Relaxed structures: Ru3Rh2NiAl6

Shear strain was applied to Ru3Rh2NiAl6 between [001] and [100]. The strain is the decrease of the right angle between them, in hundredths of a radian. Indices refer to the conventional cell of the ordered crystal (Immm). On the cubic axes of the simpler crystal in which Ni and Rh aren't told apart, [001] is of the type <110> and [100] is of the type <110>. Only the atoms relaxed in the strained cells.

Ru3Rh2NiAl6 (Immm), +1.5% shear strain between [001] and [100], relaxed in PBE (VASP):
{"group": "C2/m", "cell": {"a": 13.27, "b": 5.972, "c": 4.213, "beta": 107.65}, "sites": [["Al", "4h", 0, 0.25, 0.5], ["Al", "8j", 0.1666, 0.2502, 0.1669], ["Ni", "2b", 0, 0.5, 0], ["Rh", "4i", 0.167, 0, 0.6667], ["Ru", "2a", 0, 0, 0], ["Ru", "4i", 0.163, 0.5, 0.6642]]}

Ru3Rh2NiAl6 (Immm), +3% shear strain between [001] and [100], relaxed in PBE (VASP):
{"group": "C2/m", "cell": {"a": 13.211, "b": 5.972, "c": 4.213, "beta": 106.87}, "sites": [["Al", "4h", 0, 0.25, 0.5], ["Al", "8j", 0.1666, 0.2502, 0.1672], ["Ni", "2b", 0, 0.5, 0], ["Rh", "4i", 0.167, 0, 0.6663], ["Ru", "2a", 0, 0, 0], ["Ru", "4i", 0.163, 0.5, 0.6655]]}

Ru3Rh2NiAl6 (Immm), +4.5% shear strain between [001] and [100], relaxed in PBE (VASP):
{"group": "C2/m", "cell": {"a": 13.152, "b": 5.972, "c": 4.214, "beta": 106.09}, "sites": [["Al", "4h", 0, 0.2501, 0.5], ["Al", "8j", 0.1666, 0.2502, 0.1675], ["Ni", "2b", 0, 0.5, 0], ["Rh", "4i", 0.167, 0, 0.666], ["Ru", "2a", 0, 0, 0], ["Ru", "4i", 0.163, 0.5, 0.6667]]}
